Computed properties of Ga5B3P8 (R3m)

Ga5B3P8 was derived from Ga5B3As8 (R3m; itself made from GaAs by substitution) by replacing As by P.

How was it computed?
The geometry is from r2SCAN (our DFT code, 500 eV cutoff) under symmetry constraints. Single-point runs followed with G0W0@PBE (VASP).

Computing times, on virtual CPUs of a shared AMD EPYC server
Method | k-points | One run
r2SCAN (our DFT code) | 8×8×8 | 2.8 min on 2 CPUs
HSE06 (our DFT code) | 4×4×4 | 2.1 min on 2 CPUs
r2SCAN0 (our DFT code) | 4×4×4 | 2.6 min on 4 CPUs
G0W0@PBE (VASP) | 3×3×3 | not given
One run is the wall time to compute the 16-atom cell from scratch, at fixed geometry with those k-points, plus any analysis of its bands, orbitals and charges, which differs between methods.

The G0W0@PBE k-mesh misses a band edge, which was reached by a step of 0.11 eV along the r2SCAN bands. The formation energy's elemental references include orthorhombic P. For the thermal conductivity, force constants were fitted to randomly displaced supercells, with k-meshes of their own, for the phonons' Boltzmann equation with three-phonon, four-phonon and isotope scattering. The crystal is perfect, ordered and at its 0 K volume, and conduction and scattering by electrons are left out. With r2SCAN or PBEsol, half of about 90 measured crystals came within a fifth and nine in ten within a factor of 2, not counting the softest and most anharmonic, for which no value is given. A random alloy can conduct several times less than an ordered one, and tens of times less if its masses differ widely. A learned potential lacks long-range dipole forces, and is typically 10 to 25% from DFT.

Where are the atoms?
The crystal is trigonal (R3m). Its primitive cell in extended XYZ format, in Å:
16
Lattice="-1.8097 3.1344 0 1.8097 3.1344 0 -1.8097 -1.0448 -23.9459" pbc="T T T"
B -1.81 1.045 -20.821
B 0 2.09 -14.995
B 0 2.09 -5.935
Ga 0 2.09 -23.778
Ga -1.81 3.134 -17.951
Ga -1.81 1.045 -12.127
Ga -1.81 3.134 -8.893
Ga 0 4.179 -3.066
P 0 2.09 -21.432
P -1.81 1.045 -18.858
P -1.81 3.134 -15.608
P 0 2.09 -13.033
P 0 4.179 -9.8
P -1.81 3.134 -6.546
P 0 2.09 -3.972
P 0 4.179 -0.739

What does the calculation predict?
Band gap (eV): r2SCAN gives 1.01, G0W0@PBE gives 1.44
Formation energy (eV/atom): r2SCAN gives −0.264
Volume per atom (Å³): r2SCAN gives 16.98
Mean lattice thermal conductivity at 300 K (W/(m K)): r2SCAN gives 28.6

In r2SCAN the gap is indirect; the valence edge is mainly P p. r2SCAN0 typically makes a semiconductor's gap 0.7 eV too wide. The hybrid r2SCAN0 in our DFT code disagrees on the band gap, giving 2.29 eV. PBEsol in our DFT code disagrees on the band gap, giving 0.61 eV.

What is known of its stability?
At 0 K, r2SCAN finds no imaginary vibration at the zone centre.